Relaxed structures: LaSi

The amount of Zr in LaSi was varied, by putting it in place of one La atom (15-fold site) in cells of 32, 16 and 8 atoms. In each cell the atoms and the lattice relaxed.

LaSi (Cmcm), relaxed in PBE (Quantum ESPRESSO):
{"group": "Cmcm", "cell": {"a": 4.588, "b": 13.438, "c": 6.65}, "sites": [["La", "4c", 0, 0.2755, 0.75], ["La", "4c", 0, 0.4483, 0.25], ["Si", "8f", 0, 0.0912, 0.0626]]}

LaSi (Cmcm), relaxed in LAK (VASP):
{"group": "Cmcm", "cell": {"a": 4.657, "b": 13.604, "c": 6.686}, "sites": [["La", "4c", 0, 0.276, 0.75], ["La", "4c", 0, 0.4488, 0.25], ["Si", "8f", 0, 0.0897, 0.0648]]}

Zr substituting for La (15-fold site) in LaSi (Cmcm), 6.25% Zr, relaxed in PBE (Quantum ESPRESSO):
32
Lattice="-6.777 -6.7417 0 -2.2593 6.742 -6.5967 2.2593 -6.742 -6.5967" pbc="T T T"
La -4.527 -3.706 -11.544
La -2.263 -0.692 -11.544
Si -6.715 -5.554 -10.321
Si -2.314 -5.548 -10.328
Si 0.102 -1.23 -9.592
Si -4.535 -1.219 -9.434
La -4.524 -9.784 -8.299
La -0.003 -6.064 -8.245
La -4.514 -6.021 -8.245
La -6.783 -3.042 -8.192
La -2.252 -3.007 -8.25
La -2.263 0.678 -8.246
Si -2.276 -7.961 -7.058
Si 0.02 -1.236 -7.045
Si -4.621 -1.221 -6.914
Si -2.158 5.512 -6.9
Si -4.456 -12.296 -6.171
Si -6.787 -5.558 -6.177
Si -2.258 -5.483 -6.179
Si -4.573 1.194 -6.164
La -4.507 -7.448 -4.948
La -4.571 -3.685 -4.948
La 0.048 -3.718 -4.948
La -2.263 -0.732 -4.948
Zr -6.779 -0.55 -4.948
La -2.247 3.03 -4.948
Si -6.787 -5.558 -3.718
Si -2.258 -5.483 -3.716
Si -4.621 -1.221 -2.981
Si 0.02 -1.236 -2.85
La -4.514 -6.021 -1.65
La -2.252 -3.007 -1.645

Zr substituting for La (15-fold site) in LaSi (Cmcm), 6.25% Zr, relaxed in LAK (VASP):
32
Lattice="-6.8856 -6.8174 0 -2.2945 6.8167 -6.6305 2.2945 -6.8167 -6.6305" pbc="T T T"
La -4.6 -3.772 -11.603
La -2.297 -0.685 -11.603
Si -6.823 -5.641 -10.387
Si -2.354 -5.636 -10.395
Si 0.09 -1.222 -9.628
Si -4.606 -1.214 -9.47
La -4.591 -9.872 -8.362
La -4.586 -6.097 -8.293
La -0.004 -6.134 -8.288
La -2.29 -3.032 -8.292
La -2.298 0.683 -8.289
La -6.886 -3.055 -8.215
Si -2.312 -8.03 -7.107
Si 0.019 -1.229 -7.094
Si -4.682 -1.213 -6.963
Si -2.204 5.594 -6.948
Si -4.528 -12.458 -6.189
Si -6.893 -5.644 -6.198
Si -2.296 -5.567 -6.197
Si -4.649 1.181 -6.181
La -4.583 -7.525 -4.973
La 0.049 -3.767 -4.973
La -4.642 -3.727 -4.973
La -2.303 -0.724 -4.973
Zr -6.889 -0.571 -4.973
La -2.284 3.058 -4.973
Si -6.893 -5.644 -3.748
Si -2.296 -5.567 -3.749
Si -4.682 -1.213 -2.983
Si 0.019 -1.229 -2.852
La -4.586 -6.097 -1.653
La -2.29 -3.032 -1.654

Zr substituting for La (15-fold site) in LaSi (Cmcm), 12.5% Zr, relaxed in PBE (Quantum ESPRESSO):
16
Lattice="2.2218 -6.7482 0 4.438 -0.0019 6.5713 -4.438 0.0019 6.5713" pbc="T T T"
Si 2.297 -5.591 2.853
Si 0.093 -1.237 3.621
La 0.003 -6.049 4.885
La -2.218 -3.019 4.924
La 2.22 -3.021 4.933
La 4.441 -6.051 4.972
Si -0.091 -1.215 6.222
Si 4.531 -1.239 6.236
Si -2.141 -5.59 7.004
Si 2.143 -5.552 7.005
La -0.036 -3.669 8.214
La 4.487 -3.708 8.214
La 2.212 -0.72 8.214
Zr -2.218 -0.56 8.214
Si 2.143 -5.552 9.423
Si -0.091 -1.215 10.206

Zr substituting for La (15-fold site) in LaSi (Cmcm), 12.5% Zr, relaxed in LAK (VASP):
16
Lattice="2.2618 -6.8182 0 4.515 -0.0029 6.6022 -4.515 0.0029 6.6022" pbc="T T T"
Si 2.337 -5.679 2.854
Si 0.081 -1.226 3.65
La 0.005 -6.113 4.914
La 2.256 -3.032 4.944
La 4.52 -6.116 4.989
La -2.259 -3.029 4.959
Si -0.083 -1.207 6.243
Si 4.596 -1.229 6.254
Si -2.178 -5.676 7.049
Si 2.187 -5.633 7.051
La 4.572 -3.752 8.253
La -0.036 -3.728 8.253
La 2.25 -0.717 8.253
Zr -2.258 -0.57 8.253
Si 2.187 -5.633 9.455
Si -0.083 -1.207 10.262

Zr substituting for La (15-fold site) in LaSi (Cmcm), 25% Zr, relaxed in PBE (Quantum ESPRESSO):
8
Lattice="4.2957 0 0 0 0 6.5137 2.1479 -6.7959 0" pbc="T T T"
Si 2.148 -5.651 0.446
La 4.296 -3.726 1.628
Zr 2.148 -0.581 1.628
Si 2.148 -5.651 2.811
Si 4.296 -1.239 3.484
La 4.296 -6.106 4.885
La 2.148 -2.992 4.885
Si 4.296 -1.239 6.286

Zr substituting for La (15-fold site) in LaSi (Cmcm), 25% Zr, relaxed in LAK (VASP):
8
Lattice="4.3695 0 0 0 0 6.5375 2.1848 -6.8729 0" pbc="T T T"
Si 2.185 -5.747 0.462
La 4.37 -3.784 1.634
Zr 2.185 -0.59 1.634
Si 2.185 -5.747 2.807
Si 4.37 -1.232 3.496
La 4.37 -6.169 4.903
La 2.185 -2.991 4.903
Si 4.37 -1.232 6.31
